Cd2MnNiO4 (P3m1)

This crystal was built from CdZnO2 (P3m1; itself made from ZnO by substitution) by replacing Zn by Ni, then making a 1 + 1 superlattice of Ni and Mn (0001) planes (on the ordered crystal's own axes).

Method
We optimised the atoms and lattice with plane-wave LDA in our DFT code, keeping the symmetry. We then ran rSCAN (VASP) on the result. For comparison we relaxed it with the machine-learned potential MACE-MPA-0.

Computing times, on virtual CPUs of a shared Intel Xeon (Granite Rapids) server
Method | k-points | One run
LDA (our DFT code) | 13×13×4 | 98 s on 4 CPUs
rSCAN (VASP) | 13×13×4 | not given
HSE06 (our DFT code) | 7×7×2 | 2.5 min on 4 CPUs
MACE-MPA-0 | n/a | under 1 s on 1 CPU
One run is the wall time to compute the 8-atom cell from scratch, at fixed geometry with those k-points, plus any analysis of its bands, orbitals and charges, which differs between methods.

The density of states is a broadened average over interpolated bands, and can be 20% or more from the value at the Fermi level itself. The formation energy's elemental references include antiferromagnetic fcc Mn. Bulk Cd2MnNiO4 (1 + 1 superlattice) was computed with parallel spins. At its relaxed geometry under LDA, the lower of two antiparallel starts ends about 80 meV per magnetic atom lower, so the moment, gap and stability given are not the ground state's.

Properties
Formation energy (eV/atom): LDA gives −0.987
Spin moment per atom (μB): LDA gives 0.81, rSCAN gives 0.85
Volume per atom (Å³): LDA gives 13.19, MACE-MPA-0 gives 14.99
Bulk modulus (GPa): MACE-MPA-0 gives 92
Density of states within 0.4 eV of E_F (states/eV per atom): LDA gives 0.49, rSCAN gives 0.24

It has no band gap in LDA. In VASP, LDA gives a density of states within 0.4 eV of E_F of 0.53 states/eV per atom.

Stability
At 0 K, MACE-MPA-0 finds no imaginary vibration in a supercell of 32 atoms.

Structure
The crystal is trigonal (P3m1). Its primitive cell in POSCAR format:
Cd2MnNiO4
1.0
3.3234 0 0
-1.6617 2.8782 0
0 0 11.0276
O Mn Ni Cd
4 1 1 2
Direct
0 0 0.4219
0 0 0.9175
0.6667 0.3333 0.2039
0.6667 0.3333 0.711
0 0 0.2484
0 0 0.7458
0.6667 0.3333 0.9985
0.6667 0.3333 0.5134